Trigonal Na5FeF8 from first principles

The starting structure is that of Li5CuF8 (R-3m), with Cu replaced by Fe, and Li replaced by Na.

Method
VASP relaxed the atoms and the lattice in PBE+U, with PBE PAW potentials (F, Na_pv, Fe_pv), a 520 eV cutoff, Gaussian smearing of 0.05 eV, U = 5.3 eV on Fe d and 4×4×4 k-points along the computed cell's own vectors. r2SCAN was run once at that geometry, with no U, from the same starting spins. The spins are collinear and spin–orbit coupling is left out, so no moment has an orbital part. An atom's moment is the part within a sphere round it, so the atoms' moments needn't add up to the cell's. In a test, such moments on V to Ni lay typically 0.2 to 0.4 μB from measured ordered moments. In a test, a search of spin orders like the one below ended with antiparallel spins for three in four known antiferromagnets, and with parallel ones for seven in eight ferromagnets.

Computing times, on virtual CPUs of a shared server
Method | k-points | Work | Runs | Total CPU time
PBE+U (VASP) | 4×4×4 | 1 cell of 14 atoms, relaxed | 7 | 6 h
r2SCAN (VASP) | 4×4×4 | 1 cell of 14 atoms, fixed geometry | 1 | 45 min
A total includes any relaxation, mostly from another method's geometry, and further runs for band edges, spin states, other properties or references, whose cells and meshes can differ.

The PBE+U formation energy is against the pure elements, each relaxed by the same method but with no U on Fe. It includes the fitted corrections of Wang et al. (2021) that the Materials Project uses: −0.462 eV for each F and −2.256 eV for each Fe. In a test on known compounds, such values lay typically 0.05 eV per atom from measured enthalpies, and over 0.18 in one case of ten. It doesn't show whether the crystal is stable against other compounds.

Structure
The crystal is trigonal, R-3m (No. 166, hexagonal axes), with a = 6.572 Å, c = 16.703 Å. These and the sites are of the conventional cell, and the computed one has 14 atoms.

Element | Site | Position | Spin moment in PBE+U (μB) | Spin moment in r2SCAN (μB)
F | 18h | 0.1929, 0.3858, 0.0969 | 0.08 | 0.10
F | 6c | 0, 0, 0.2669 | 0.00 | 0.00
Na | 6c | 0, 0, 0.1383 | 0.00 | 0.00
Na | 9e | 0, 1/2, 0 | 0.00 | 0.00
Fe | 3b | 0, 0, 1/2 | 4.43 | 4.29

Results
Property | Method and value
Net spin moment of the 14-atom cell | PBE+U gives 5.00 μB, r2SCAN gives 5.00 μB
Formation energy | PBE+U gives −2.899 eV/atom
Volume | PBE+U gives 14.88 Å³ per atom

In PBE+U the state given has parallel spins, and a gap at the computed k-points. Its spins started with sizes of 5 μB on Fe. The crystal was first relaxed from a start with parallel spins, and two other patterns of signs were then tried at that geometry. The first state is the one given. The nearest other had antiparallel spins that cancel, and lay within 1 meV per atom of Fe of it, above or below. So small a difference leaves the true order open. The relaxation kept the symmetry of the atoms and their starting spins. Any distortions of under 0.02 Å were then averaged out.